Triclinic Mg2Zn3CdS2Se4 from first principles

This crystal was built from MgCd2SSe2 (Cmc21) by replacing 75% of the Cd by Zn in an ordered pattern.

HSE06: hybrid DFT (our DFT code), gave the structure
r2SCAN: meta-GGA DFT (our DFT code), relaxed for itself
r2SCAN+SOC: meta-GGA DFT (our DFT code), at the HSE06 geometry

Computing times, on virtual CPUs of a shared AMD EPYC server
Method | k-points | One run
HSE06 (our DFT code) | 3×3×3 | 96 s on 2 CPUs
r2SCAN (our DFT code) | 4×4×4 | 2.4 min on 1 CPU
r2SCAN+SOC (our DFT code) | 4×4×4 | 2.2 min on 4 CPUs
DD-r2SCANH (VASP) | 2×2×2 | not given
One run is the wall time to compute the 12-atom cell from scratch, at fixed geometry with those k-points, plus any analysis of its bands, orbitals and charges, which differs between methods. One run of DD-r2SCANH (VASP) leaves out the run for its permittivity. Semilocal runs correct the energies, forces and stresses of HSE06 (our DFT code) for a coarse k-mesh, and a single run's time leaves them out.

The formation energy's elemental references include the S8 molecule. The HSE06 k-mesh is coarse, which can put its gap about 0.05 eV off.

Property | HSE06 | r2SCAN | r2SCAN+SOC
Band gap (eV) | 2.85 | 2.41 | 2.29
Formation energy (eV/atom) | −1.065 | −1.082 | n/a
Volume per atom (Å³) | 23.95 | 23.70 | n/a
Harmonic-mean electron mass (m_e) | n/a | 0.181 | 0.180
Harmonic-mean hole mass (m_e) | n/a | 0.47 | 0.45

In HSE06 the gap is direct.

At 0 K, HSE06 finds no imaginary vibration at the zone centre. Its HSE06 energy of mixing from MgCd2SSe2 and MgZn2SSe2 in the Cmc21 structure is +4 meV/atom.

The crystal is triclinic (P1). Its primitive cell in extended XYZ format, in Å:
12
Lattice="6.1117 -3.5423 -0.0074 6.0992 3.5208 -0.0027 -0.0055 0.0044 6.6642" pbc="T T T"
Mg 6.063 2.424 0
Mg 6.101 -2.419 3.315
S 5.985 2.379 4.211
S 6.108 -2.321 0.857
Se 8.176 1.135 0.785
Se 4.155 -1.094 4.307
Se 4.025 1.141 0.967
Se 8.175 -1.299 4.303
Cd 8.095 1.188 3.438
Zn 4.154 -1.193 0.116
Zn 4.11 1.204 3.446
Zn 8.097 -1.258 0.113

Mg has 2 S at 2.44 to 2.47 and 2 Se at 2.56 to 2.60 Å; Zn has 1 S at 2.34 to 2.38 and 3 Se at 2.45 to 2.49 Å; Cd has 1 S at 2.54 and 3 Se at 2.63 to 2.65 Å.